Relaxed structures: LiH3N3C3Se3Cl

Hydrostatic pressure was applied to LiH3N3C3Se3Cl. The atoms and the lattice relaxed at each pressure.

LiH3N3C3Se3Cl (R3m), unstable to distortion according to a learned potential, relaxed in HSE06+D3 (VASP):
{"group": "R3m", "cell": {"a": 8.979, "c": 10.892}, "sites": [["C", "9b", 0.0893, 0.1786, 0.5955], ["Cl", "3a", 0, 0, 0.2899], ["H", "9b", 0.1828, 0.3656, 0.2652], ["Li", "3a", 0, 0, 0.0929], ["N", "9b", 0.1701, 0.085, 0.5984], ["Se", "9b", 0.2038, 0.4076, 0.5803]]}

LiH3N3C3Se3Cl (R3m), unstable to distortion according to a learned potential, relaxed in rev-vdW-DF2 (Quantum ESPRESSO):
{"group": "R3m", "cell": {"a": 9.012, "c": 10.726}, "sites": [["C", "9b", 0.0898, 0.1796, 0.5956], ["Cl", "3a", 0, 0, 0.2951], ["H", "9b", 0.1813, 0.3626, 0.2659], ["Li", "3a", 0, 0, 0.0929], ["N", "9b", 0.1711, 0.0855, 0.5997], ["Se", "9b", 0.2048, 0.4096, 0.5765]]}

LiH3N3C3Se3Cl (R3m), unstable to distortion according to a learned potential, relaxed in r2SCAN+D3(BJ) (VASP):
{"group": "R3m", "cell": {"a": 8.981, "c": 10.591}, "sites": [["C", "9b", 0.0896, 0.1793, 0.595], ["Cl", "3a", 0, 0, 0.2962], ["H", "9b", 0.1824, 0.3648, 0.2651], ["Li", "3a", 0, 0, 0.0929], ["N", "9b", 0.1706, 0.0853, 0.5982], ["Se", "9b", 0.2043, 0.4087, 0.5791]]}

LiH3N3C3Se3Cl (R3m), at 2 GPa, relaxed in HSE06+D3 (VASP) (doubtful: two programs disagree under rev-vdW-DF2):
{"group": "R3m", "cell": {"a": 8.789, "c": 10.291}, "sites": [["C", "9b", 0.0907, 0.1815, 0.595], ["Cl", "3a", 0, 0, 0.2965], ["H", "9b", 0.1796, 0.3593, 0.2656], ["Li", "3a", 0, 0, 0.0903], ["N", "9b", 0.1735, 0.0868, 0.598], ["Se", "9b", 0.2072, 0.4143, 0.5794]]}

LiH3N3C3Se3Cl (R3m), at 2 GPa, relaxed in rev-vdW-DF2 (Quantum ESPRESSO) (doubtful: two programs disagree under rev-vdW-DF2):
{"group": "R3m", "cell": {"a": 8.827, "c": 10.2}, "sites": [["C", "9b", 0.0912, 0.1824, 0.5952], ["Cl", "3a", 0, 0, 0.3007], ["H", "9b", 0.1781, 0.3563, 0.2658], ["Li", "3a", 0, 0, 0.0915], ["N", "9b", 0.1744, 0.0872, 0.5993], ["Se", "9b", 0.208, 0.4161, 0.5759]]}

LiH3N3C3Se3Cl (R3m), at 2 GPa, relaxed in r2SCAN+D3(BJ) (VASP) (doubtful: two programs disagree under rev-vdW-DF2):
{"group": "R3m", "cell": {"a": 8.814, "c": 10.12}, "sites": [["C", "9b", 0.0909, 0.1818, 0.595], ["Cl", "3a", 0, 0, 0.2993], ["H", "9b", 0.1796, 0.3592, 0.2655], ["Li", "3a", 0, 0, 0.0894], ["N", "9b", 0.1737, 0.0868, 0.5983], ["Se", "9b", 0.2072, 0.4143, 0.5786]]}

LiH3N3C3Se3Cl (R3m), at 4 GPa, relaxed in HSE06+D3 (VASP) (doubtful: two programs disagree under rev-vdW-DF2):
{"group": "R3m", "cell": {"a": 8.67, "c": 9.946}, "sites": [["C", "9b", 0.0916, 0.1832, 0.5945], ["Cl", "3a", 0, 0, 0.3007], ["H", "9b", 0.1776, 0.3552, 0.2651], ["Li", "3a", 0, 0, 0.0906], ["N", "9b", 0.1758, 0.0879, 0.5973], ["Se", "9b", 0.2092, 0.4183, 0.5797]]}

LiH3N3C3Se3Cl (R3m), at 4 GPa, relaxed in rev-vdW-DF2 (Quantum ESPRESSO) (doubtful: two programs disagree under rev-vdW-DF2):
{"group": "R3m", "cell": {"a": 8.708, "c": 9.888}, "sites": [["C", "9b", 0.0921, 0.1841, 0.595], ["Cl", "3a", 0, 0, 0.3033], ["H", "9b", 0.1761, 0.3522, 0.2658], ["Li", "3a", 0, 0, 0.0906], ["N", "9b", 0.1767, 0.0883, 0.599], ["Se", "9b", 0.2099, 0.4199, 0.5759]]}

LiH3N3C3Se3Cl (R3m), at 4 GPa, relaxed in r2SCAN+D3(BJ) (VASP) (doubtful: two programs disagree under rev-vdW-DF2):
{"group": "R3m", "cell": {"a": 8.703, "c": 9.809}, "sites": [["C", "9b", 0.0917, 0.1833, 0.595], ["Cl", "3a", 0, 0, 0.3013], ["H", "9b", 0.1777, 0.3554, 0.2654], ["Li", "3a", 0, 0, 0.0878], ["N", "9b", 0.1757, 0.0879, 0.598], ["Se", "9b", 0.2089, 0.4178, 0.579]]}

LiH3N3C3Se3Cl (R3m), at 8 GPa, relaxed in HSE06+D3 (VASP):
{"group": "R3m", "cell": {"a": 8.508, "c": 9.506}, "sites": [["C", "9b", 0.0927, 0.1854, 0.5942], ["Cl", "3a", 0, 0, 0.3041], ["H", "9b", 0.1747, 0.3495, 0.2647], ["Li", "3a", 0, 0, 0.0896], ["N", "9b", 0.1789, 0.0894, 0.5968], ["Se", "9b", 0.2116, 0.4232, 0.58]]}

LiH3N3C3Se3Cl (R3m), at 8 GPa, relaxed in rev-vdW-DF2 (Quantum ESPRESSO):
{"group": "R3m", "cell": {"a": 8.547, "c": 9.463}, "sites": [["C", "9b", 0.0931, 0.1862, 0.5947], ["Cl", "3a", 0, 0, 0.306], ["H", "9b", 0.1732, 0.3464, 0.2651], ["Li", "3a", 0, 0, 0.0897], ["N", "9b", 0.1797, 0.0899, 0.5984], ["Se", "9b", 0.2123, 0.4246, 0.5769]]}

LiH3N3C3Se3Cl (R3m), at 8 GPa, relaxed in r2SCAN+D3(BJ) (VASP):
{"group": "R3m", "cell": {"a": 8.545, "c": 9.416}, "sites": [["C", "9b", 0.0927, 0.1854, 0.5947], ["Cl", "3a", 0, 0, 0.3038], ["H", "9b", 0.1749, 0.3498, 0.265], ["Li", "3a", 0, 0, 0.0868], ["N", "9b", 0.1787, 0.0894, 0.5974], ["Se", "9b", 0.2112, 0.4225, 0.5798]]}
